Relaxed structures: Ta3Mo

One point defect at a time was put into Ta3Mo: Ta-on-Mo antisite; Ta vacancy (site 2 of 3); Ta vacancy (site 3 of 3). The perfect cell has 32 atoms. Its lattice was held, and the atoms relaxed.

Ta3Mo (I4/mmm), relaxed in r2SCAN:
{"group": "I4/mmm", "cell": {"a": 4.617, "c": 13.003}, "sites": [["Mo", "4e", 0, 0, 0.3727], ["Ta", "4c", 0, 0.5, 0], ["Ta", "4d", 0, 0.5, 0.25], ["Ta", "4e", 0, 0, 0.1221]]}

Ta3Mo (I4/mmm), relaxed in PBEsol:
{"group": "I4/mmm", "cell": {"a": 4.584, "c": 12.915}, "sites": [["Mo", "4e", 0, 0, 0.3732], ["Ta", "4c", 0, 0.5, 0], ["Ta", "4d", 0, 0.5, 0.25], ["Ta", "4e", 0, 0, 0.123]]}

A neutral Ta-on-Mo antisite in Ta3Mo (I4/mmm), 32-atom cell, relaxed in r2SCAN:
{"group": "I4mm", "cell": {"a": 6.529, "c": 26.007}, "sites": [["Mo", "2a", 0, 0, 0.0632], ["Mo", "2a", 0, 0, 0.4365], ["Mo", "2a", 0, 0, 0.5642], ["Mo", "4b", 0, 0.5, 0.1863], ["Mo", "4b", 0, 0.5, 0.313], ["Ta", "2a", 0, 0, 0.1886], ["Ta", "2a", 0, 0, 0.3098], ["Ta", "2a", 0, 0, 0.6891], ["Ta", "2a", 0, 0, 0.8126], ["Ta", "2a", 0, 0, 0.9361], ["Ta", "4b", 0, 0.5, 0.0618], ["Ta", "4b", 0, 0.5, 0.4389], ["Ta", "8c", 0.2467, 0.2467, 0.374], ["Ta", "8c", 0.2472, 0.2472, 0.501], ["Ta", "8c", 0.2494, 0.2494, 0.7497], ["Ta", "8c", 0.2499, 0.2499, 0.1253]]}

A neutral Ta-on-Mo antisite in Ta3Mo (I4/mmm), 32-atom cell, relaxed in PBEsol:
{"group": "I4mm", "cell": {"a": 6.483, "c": 25.829}, "sites": [["Mo", "2a", 0, 0, 0.063], ["Mo", "2a", 0, 0, 0.4367], ["Mo", "2a", 0, 0, 0.5639], ["Mo", "4b", 0, 0.5, 0.1866], ["Mo", "4b", 0, 0.5, 0.3128], ["Ta", "2a", 0, 0, 0.1882], ["Ta", "2a", 0, 0, 0.3105], ["Ta", "2a", 0, 0, 0.6887], ["Ta", "2a", 0, 0, 0.8125], ["Ta", "2a", 0, 0, 0.9365], ["Ta", "4b", 0, 0.5, 0.0621], ["Ta", "4b", 0, 0.5, 0.4385], ["Ta", "8c", 0.2471, 0.2471, 0.3741], ["Ta", "8c", 0.2475, 0.2475, 0.5009], ["Ta", "8c", 0.2495, 0.2495, 0.7497], ["Ta", "8c", 0.2498, 0.2498, 0.1253]]}

A neutral Ta vacancy (site 2 of 3) in Ta3Mo (I4/mmm), 32-atom cell, relaxed in r2SCAN:
{"group": "I-42m", "cell": {"a": 6.529, "c": 26.007}, "sites": [["Mo", "8i", 0.2455, 0.2455, 0.0615], ["Mo", "8i", 0.2484, 0.2484, 0.188], ["Ta", "2a", 0, 0, 0], ["Ta", "4c", 0, 0.5, 0], ["Ta", "4d", 0, 0.5, 0.25], ["Ta", "4e", 0, 0, 0.1242], ["Ta", "4e", 0, 0, 0.249], ["Ta", "4e", 0, 0, 0.3738], ["Ta", "8h", 0, 0.5, 0.1234], ["Ta", "8i", 0.2376, 0.2376, 0.4397], ["Ta", "8i", 0.2492, 0.2492, 0.3145]]}

A neutral Ta vacancy (site 2 of 3) in Ta3Mo (I4/mmm), 32-atom cell, relaxed in PBEsol:
{"group": "I-42m", "cell": {"a": 6.483, "c": 25.829}, "sites": [["Mo", "8i", 0.2452, 0.2452, 0.0618], ["Mo", "8i", 0.2487, 0.2487, 0.1878], ["Ta", "2a", 0, 0, 0], ["Ta", "4c", 0, 0.5, 0], ["Ta", "4d", 0, 0.5, 0.25], ["Ta", "4e", 0, 0, 0.1242], ["Ta", "4e", 0, 0, 0.2493], ["Ta", "4e", 0, 0, 0.374], ["Ta", "8h", 0, 0.5, 0.1235], ["Ta", "8i", 0.2377, 0.2377, 0.44], ["Ta", "8i", 0.2494, 0.2494, 0.3142]]}

A neutral Ta vacancy (site 3 of 3) in Ta3Mo (I4/mmm), 32-atom cell, relaxed in r2SCAN (doubtful: the result may have an error that comes from the set-up or the analysis):
{"group": "I4mm", "cell": {"a": 6.529, "c": 26.007}, "sites": [["Mo", "2a", 0, 0, 0.0649], ["Mo", "2a", 0, 0, 0.4357], ["Mo", "2a", 0, 0, 0.5627], ["Mo", "2a", 0, 0, 0.9373], ["Mo", "4b", 0, 0.5, 0.1878], ["Mo", "4b", 0, 0.5, 0.3134], ["Ta", "2a", 0, 0, 0.1901], ["Ta", "2a", 0, 0, 0.3106], ["Ta", "2a", 0, 0, 0.6875], ["Ta", "4b", 0, 0.5, 0.0611], ["Ta", "4b", 0, 0.5, 0.4374], ["Ta", "8c", 0.2453, 0.2453, 0.7517], ["Ta", "8c", 0.2459, 0.2459, 0.8732], ["Ta", "8c", 0.2493, 0.2493, 0.4994], ["Ta", "8c", 0.2497, 0.2497, 0.1258]]}

A neutral Ta vacancy (site 3 of 3) in Ta3Mo (I4/mmm), 32-atom cell, relaxed in PBEsol (doubtful: the result may have an error that comes from the set-up or the analysis):
{"group": "I4mm", "cell": {"a": 6.483, "c": 25.829}, "sites": [["Mo", "2a", 0, 0, 0.0644], ["Mo", "2a", 0, 0, 0.4361], ["Mo", "2a", 0, 0, 0.5627], ["Mo", "2a", 0, 0, 0.9374], ["Mo", "4b", 0, 0.5, 0.1879], ["Mo", "4b", 0, 0.5, 0.3131], ["Ta", "2a", 0, 0, 0.1895], ["Ta", "2a", 0, 0, 0.3113], ["Ta", "2a", 0, 0, 0.6877], ["Ta", "4b", 0, 0.5, 0.0615], ["Ta", "4b", 0, 0.5, 0.4371], ["Ta", "8c", 0.2459, 0.2459, 0.8732], ["Ta", "8c", 0.246, 0.246, 0.7516], ["Ta", "8c", 0.2495, 0.2495, 0.4994], ["Ta", "8c", 0.2499, 0.2499, 0.1258]]}
